Relaxed structures: BaCaMg2Zn2

Biaxial strain was applied to BaCaMg2Zn2 in the (100) plane. Positive strain is tensile. Indices refer to the conventional cell of the ordered crystal (Amm2). On the hexagonal axes of the simpler crystal in which Mg and Zn aren't told apart, (100) is of the type {0001}. The atoms and the rest of the lattice relaxed, so that the only stress is the imposed one.

BaCaMg2Zn2 (Amm2), -1% biaxial strain in the (100) plane, relaxed in PBE (VASP):
{"group": "Amm2", "cell": {"a": 9.765, "b": 6.174, "c": 10.431}, "sites": [["Ba", "4c", 0.2003, 0, 0.6731], ["Ca", "4c", 0.3113, 0, 0.3268], ["Mg", "4d", 0, 0.2454, 0.926], ["Mg", "4e", 0.5, 0.2399, 0.0673], ["Zn", "2a", 0, 0, 0.1721], ["Zn", "2b", 0.5, 0, 0.8307], ["Zn", "4c", 0.2464, 0, 0.0054]]}

BaCaMg2Zn2 (Amm2), +1% biaxial strain in the (100) plane, relaxed in PBE (VASP):
{"group": "Amm2", "cell": {"a": 9.635, "b": 6.299, "c": 10.642}, "sites": [["Ba", "4c", 0.2002, 0, 0.6739], ["Ca", "4c", 0.3096, 0, 0.3254], ["Mg", "4d", 0, 0.2449, 0.9268], ["Mg", "4e", 0.5, 0.2385, 0.0648], ["Zn", "2a", 0, 0, 0.1705], ["Zn", "2b", 0.5, 0, 0.8329], ["Zn", "4c", 0.2446, 0, 0.0074]]}

BaCaMg2Zn2 (Amm2), +2% biaxial strain in the (100) plane, relaxed in PBE (VASP):
{"group": "Amm2", "cell": {"a": 9.548, "b": 6.361, "c": 10.747}, "sites": [["Ba", "4c", 0.2, 0, 0.6744], ["Ca", "4c", 0.3088, 0, 0.3246], ["Mg", "4d", 0, 0.245, 0.9272], ["Mg", "4e", 0.5, 0.2382, 0.0634], ["Zn", "2a", 0, 0, 0.1697], ["Zn", "2b", 0.5, 0, 0.8346], ["Zn", "4c", 0.2439, 0, 0.0084]]}

BaCaMg2Zn2 (Amm2), +2% biaxial strain in the (100) plane, other dimensions held, relaxed in PBE (VASP):
{"group": "Amm2", "cell": {"a": 9.705, "b": 6.361, "c": 10.747}, "sites": [["Ba", "4c", 0.2005, 0, 0.6741], ["Ca", "4c", 0.3097, 0, 0.3251], ["Mg", "4d", 0, 0.2448, 0.9272], ["Mg", "4e", 0.5, 0.2379, 0.0637], ["Zn", "2a", 0, 0, 0.1706], ["Zn", "2b", 0.5, 0, 0.833], ["Zn", "4c", 0.2441, 0, 0.0081]]}
